Computed properties of In2Ga2AlP4Sb (Pm)

This crystal was derived from In4AlP4Sb (R3m; itself made from InP by substitution) by replacing 50% of the In by Ga in an ordered pattern.

We optimised the atoms and lattice with plane-wave r2SCAN in VASP, keeping the symmetry. We then ran the hybrid HSE06 (VASP) on the result.

Computing times, on virtual CPUs of a shared AMD EPYC server
Method | k-points | One run
r2SCAN (VASP) | 5×3×1 | 5.3 min on 4 CPUs
r2SCAN+rVV10 (VASP) | 5×3×1 | 9.2 min on 4 CPUs
MS0 (VASP) | 5×3×1 | 7.2 min on 2 CPUs
HSE06 (VASP) | 3×2×1 | 4.7 min on 16 CPUs
One run is the wall time to compute the 20-atom cell from scratch, at fixed geometry with those k-points, plus any analysis of its bands, orbitals and charges, which differs between methods.

Spin-orbit coupling is left out of the properties listed below, though the crystal holds Sb. The formation energy's elemental references include orthorhombic P.

The crystal is monoclinic (Pm). Its primitive cell in POSCAR format:
In2Ga2AlP4Sb
1.0
0 3.5204 2.0325
0.0169 3.5361 -6.1247
-16.7195 -1.1989 2.0765
Al P Ga In Sb
2 8 4 4 2
Direct
0.5 0.1016 0.8081
0 0.6034 0.8083
0 0.0629 0.1385
0.5 0.5351 0.1495
0.5 0.936 0.3418
0 0.4563 0.3355
0 0.2525 0.764
0.5 0.7574 0.7695
0.5 0.1376 0.9491
0 0.665 0.9496
0 0.0026 0.9958
0 0.3964 0.1925
0 0.7932 0.3817
0 0.1988 0.6208
0.5 0.4972 0.9981
0.5 0.8985 0.1897
0.5 0.297 0.3894
0.5 0.7101 0.6193
0 0.8593 0.5416
0.5 0.3392 0.5575

Property | r2SCAN | HSE06
Band gap (eV) | 0.00 | 0.19
Formation energy (eV/atom) | −0.379 | n/a
Volume per atom (Å³) | 24.02 | n/a

It has no band gap in r2SCAN. PBEsol in the program VASP disagrees on the formation energy, giving −0.244 eV/atom. The machine-learned potential MACE-MPA-0+D3(BJ) disagrees on the formation energy, giving −0.248 eV/atom. The hybrid ωB97X in the program VASP has no result, as it failed a test of convergence. The tight-binding model GFN1-xTB has no result, as it failed a test of convergence.

At 0 K, the machine-learned potential MACE-MPA-0+D3(BJ) finds no imaginary vibration in a supercell of 40 atoms. Its r2SCAN energy of mixing from In4AlP4Sb and Ga4AlP4Sb in the R3m structure is +15 meV/atom.